Crystal record: Ti2TaVO8 (Pmm2)

Ti2TaVO8 was modelled from TiVO4 (P21/m; itself made from VO2 by substitution) by replacing 50% of the V by Ta in an ordered pattern.

VASP relaxed the cell in PBEsol, with PBE PAW potentials (O, Ti_sv, V_sv, Ta_pv), a 520 eV cutoff, Gaussian smearing of 0.1 eV. A copy was also relaxed with the machine-learned potential PET-OMat-S.

Computing times, on virtual CPUs of a shared server
Method | k-points | One run
PBEsol (VASP) | 6×9×4 | 3.9 min on 12 CPUs
PET-OMat-S | n/a | under 1 s on 1 CPU
One run is the wall time to compute the 12-atom cell from scratch, at fixed geometry with those k-points, plus any analysis of its bands, orbitals and charges, which differs between methods.

The density of states is a broadened average over interpolated bands, and can be 20% or more from the value at the Fermi level itself. PBEsol often misses the gap of magnetic compounds like this one. The spins were started parallel, and another order may lie lower.

{"space_group": "Pmm2 (No. 25)", "abc_angstrom": [3.884, 6.114, 8.651], "angles": [90, 90, 90], "sites": [["O", "1c", 0.5, 0, 0.0885], ["O", "2g", 0, 0.2508, 0.247], ["O", "2h", 0.5, 0.25, 0.7487], ["O", "1a", 0, 0, 0.9087], ["O", "1d", 0.5, 0.5, 0.4168], ["O", "1b", 0, 0.5, 0.5944], ["Ti", "1a", 0, 0, 0.1251], ["Ti", "1c", 0.5, 0, 0.8611], ["Ta", "1b", 0, 0.5, 0.3682], ["V", "1d", 0.5, 0.5, 0.6458]]}

Formation energy (eV/atom): PBEsol gives −2.814
Spin moment per atom (μB): PBEsol gives 0.13
Volume per atom (Å³): PBEsol gives 17.12, PET-OMat-S gives 18.07
Density of states within 0.4 eV of E_F (states/eV per atom): PBEsol gives 0.31

It has no band gap in PBEsol, and the states at the Fermi level are mainly V d and Ti d.

At 0 K, PET-OMat-S finds it unstable, with imaginary vibration at the zone centre (down to 108i cm⁻¹). Its PBEsol energy of mixing from TiVO4 and TiTaO4 in the P21/m structure is −34 meV/atom.